Relaxed structures: HfZrAg2

In HfZrAg2, a fraction x of the Zr atoms was replaced by Ti. Every composition used one cell of 12 atoms with 3 of these sites, and the atoms and the lattice relaxed.

HfZrAg2 (Cmm2), relaxed in r2SCAN (our DFT code):
{"group": "Cmm2", "cell": {"a": 4.878, "b": 4.885, "c": 6.6}, "sites": [["Ag", "2a", 0, 0, 0.5321], ["Ag", "2b", 0, 0.5, 0.7593], ["Hf", "2a", 0, 0, 0.9986], ["Zr", "2b", 0, 0.5, 0.2845]]}

HfZrAg2 (Cmm2), relaxed in PBEsol (our DFT code):
{"group": "Cmm2", "cell": {"a": 4.833, "b": 4.844, "c": 6.528}, "sites": [["Ag", "2a", 0, 0, 0.5313], ["Ag", "2b", 0, 0.5, 0.7592], ["Hf", "2a", 0, 0, 0.999], ["Zr", "2b", 0, 0.5, 0.285]]}

HfZrAg2 (Cmm2), relaxed in MS-PBEl (VASP):
{"group": "Cmm2", "cell": {"a": 4.872, "b": 4.877, "c": 6.577}, "sites": [["Ag", "2a", 0, 0, 0.5317], ["Ag", "2b", 0, 0.5, 0.7609], ["Hf", "2a", 0, 0, 0.9978], ["Zr", "2b", 0, 0.5, 0.2842]]}

HfZrAg2 (Cmm2), relaxed in r2SCAN+SOC (our DFT code):
{"group": "Cmm2", "cell": {"a": 4.873, "b": 4.883, "c": 6.599}, "sites": [["Ag", "2a", 0, 0, 0.5322], ["Ag", "2b", 0, 0.5, 0.7594], ["Hf", "2a", 0, 0, 0.9984], ["Zr", "2b", 0, 0.5, 0.2844]]}

HfZrAg2 (Cmm2), relaxed in HSE06 (our DFT code):
{"group": "Cmm2", "cell": {"a": 4.888, "b": 4.899, "c": 6.629}, "sites": [["Ag", "2a", 0, 0, 0.5314], ["Ag", "2b", 0, 0.5, 0.7585], ["Hf", "2a", 0, 0, 0.0004], ["Zr", "2b", 0, 0.5, 0.2841]]}

HfZrAg2 (Cmm2), relaxed in LDA (SIESTA):
{"group": "Cmm2", "cell": {"a": 4.76, "b": 4.774, "c": 6.473}, "sites": [["Ag", "2a", 0, 0, 0.5322], ["Ag", "2b", 0, 0.5, 0.7596], ["Hf", "2a", 0, 0, 0.9987], ["Zr", "2b", 0, 0.5, 0.284]]}

Hf3Zr2TiAg6 (Cmm2), relaxed in PBEsol (our DFT code):
{"group": "Cmm2", "cell": {"a": 4.798, "b": 14.414, "c": 6.465}, "sites": [["Ag", "2a", 0, 0, 0.5248], ["Ag", "2b", 0, 0.5, 0.7555], ["Ag", "4e", 0, 0.1681, 0.7606], ["Ag", "4e", 0, 0.3368, 0.527], ["Hf", "2a", 0, 0, 0.0053], ["Hf", "4e", 0, 0.3357, 0.0037], ["Ti", "2b", 0, 0.5, 0.2793], ["Zr", "4e", 0, 0.1661, 0.288]]}

Hf3Zr2TiAg6 (Cmm2), relaxed in MS-PBEl (VASP):
{"group": "Cmm2", "cell": {"a": 4.831, "b": 14.507, "c": 6.522}, "sites": [["Ag", "2a", 0, 0, 0.5255], ["Ag", "2b", 0, 0.5, 0.7571], ["Ag", "4e", 0, 0.1681, 0.7623], ["Ag", "4e", 0, 0.337, 0.5275], ["Hf", "2a", 0, 0, 0.0037], ["Hf", "4e", 0, 0.3356, 0.0025], ["Ti", "2b", 0, 0.5, 0.2775], ["Zr", "4e", 0, 0.1659, 0.2876]]}

Hf3Zr2TiAg6 (Cmm2), relaxed in r2SCAN+SOC (our DFT code):
{"group": "Cmm2", "cell": {"a": 4.832, "b": 14.519, "c": 6.542}, "sites": [["Ag", "2a", 0, 0, 0.5257], ["Ag", "2b", 0, 0.5, 0.7553], ["Ag", "4e", 0, 0.1682, 0.761], ["Ag", "4e", 0, 0.337, 0.5279], ["Hf", "2a", 0, 0, 0.0046], ["Hf", "4e", 0, 0.3357, 0.0034], ["Ti", "2b", 0, 0.5, 0.2774], ["Zr", "4e", 0, 0.1658, 0.288]]}

Hf3Zr2TiAg6 (Cmm2), relaxed in HSE06 (our DFT code):
{"group": "Cmm2", "cell": {"a": 4.84, "b": 14.555, "c": 6.584}, "sites": [["Ag", "2a", 0, 0, 0.5254], ["Ag", "2b", 0, 0.5, 0.7547], ["Ag", "4e", 0, 0.1681, 0.76], ["Ag", "4e", 0, 0.3369, 0.5274], ["Hf", "2a", 0, 0, 0.0061], ["Hf", "4e", 0, 0.3356, 0.0053], ["Ti", "2b", 0, 0.5, 0.2757], ["Zr", "4e", 0, 0.1656, 0.2881]]}

Hf3Zr2TiAg6 (Cmm2), relaxed in LDA (SIESTA):
{"group": "Cmm2", "cell": {"a": 4.727, "b": 14.209, "c": 6.405}, "sites": [["Ag", "2a", 0, 0, 0.5257], ["Ag", "2b", 0, 0.5, 0.7563], ["Ag", "4e", 0, 0.1681, 0.7609], ["Ag", "4e", 0, 0.3367, 0.5276], ["Hf", "2a", 0, 0, 0.0051], ["Hf", "4e", 0, 0.3357, 0.0036], ["Ti", "2b", 0, 0.5, 0.2788], ["Zr", "4e", 0, 0.1658, 0.2868]]}

Hf3ZrTi2Ag6 (Cmm2), relaxed in PBEsol (our DFT code):
{"group": "Cmm2", "cell": {"a": 4.754, "b": 14.28, "c": 6.411}, "sites": [["Ag", "2a", 0, 0, 0.5245], ["Ag", "2b", 0, 0.5, 0.7621], ["Ag", "4e", 0, 0.1653, 0.7565], ["Ag", "4e", 0, 0.3291, 0.5191], ["Hf", "2a", 0, 0, 0.0083], ["Hf", "4e", 0, 0.331, 0.0104], ["Ti", "4e", 0, 0.1669, 0.2827], ["Zr", "2b", 0, 0.5, 0.2913]]}

Hf3ZrTi2Ag6 (Cmm2), relaxed in HSE06 (our DFT code):
{"group": "Cmm2", "cell": {"a": 4.788, "b": 14.399, "c": 6.544}, "sites": [["Ag", "2a", 0, 0, 0.5251], ["Ag", "2b", 0, 0.5, 0.7616], ["Ag", "4e", 0, 0.1653, 0.7558], ["Ag", "4e", 0, 0.3291, 0.5196], ["Hf", "2a", 0, 0, 0.0103], ["Hf", "4e", 0, 0.3311, 0.0115], ["Ti", "4e", 0, 0.1674, 0.2804], ["Zr", "2b", 0, 0.5, 0.2922]]}

HfTiAg2 (Cmm2), relaxed in r2SCAN (our DFT code):
{"group": "Cmm2", "cell": {"a": 4.731, "b": 4.74, "c": 6.454}, "sites": [["Ag", "2a", 0, 0, 0.5161], ["Ag", "2b", 0, 0.5, 0.7572], ["Hf", "2a", 0, 0, 0.0153], ["Ti", "2b", 0, 0.5, 0.286]]}

HfTiAg2 (Cmm2), relaxed in PBEsol (our DFT code):
{"group": "Cmm2", "cell": {"a": 4.702, "b": 4.707, "c": 6.371}, "sites": [["Ag", "2a", 0, 0, 0.5156], ["Ag", "2b", 0, 0.5, 0.7573], ["Hf", "2a", 0, 0, 0.0152], ["Ti", "2b", 0, 0.5, 0.2864]]}

HfTiAg2 (Cmm2), relaxed in r2SCAN+SOC (our DFT code):
{"group": "Cmm2", "cell": {"a": 4.728, "b": 4.735, "c": 6.453}, "sites": [["Ag", "2a", 0, 0, 0.5161], ["Ag", "2b", 0, 0.5, 0.7574], ["Hf", "2a", 0, 0, 0.0151], ["Ti", "2b", 0, 0.5, 0.2859]]}

HfTiAg2 (Cmm2), relaxed in HSE06 (our DFT code):
{"group": "Cmm2", "cell": {"a": 4.731, "b": 4.74, "c": 6.513}, "sites": [["Ag", "2a", 0, 0, 0.516], ["Ag", "2b", 0, 0.5, 0.7567], ["Hf", "2a", 0, 0, 0.0167], ["Ti", "2b", 0, 0.5, 0.285]]}

HfTiAg2 (Cmm2), relaxed in LDA (SIESTA):
{"group": "Cmm2", "cell": {"a": 4.637, "b": 4.641, "c": 6.3}, "sites": [["Ag", "2a", 0, 0, 0.4845], ["Ag", "2b", 0, 0.5, 0.2418], ["Hf", "2a", 0, 0, 0.9846], ["Ti", "2b", 0, 0.5, 0.7147]]}
